Relaxed structures: CsTiBr3

In CsTiBr3, a fraction x of the Ti atoms was replaced by Hf. Every composition used one cell of 10 atoms with 2 of these sites, and the atoms and the lattice relaxed.

CsHfBr3 (P63/mmc), relaxed in PBEsol (GPAW):
{"group": "P6_3/mmc", "cell": {"a": 7.961, "c": 5.709}, "sites": [["Br", "6h", 0.1702, 0.3403, 0.25], ["Cs", "2d", "1/3", "2/3", 0.75], ["Hf", "2a", 0, 0, 0]]}
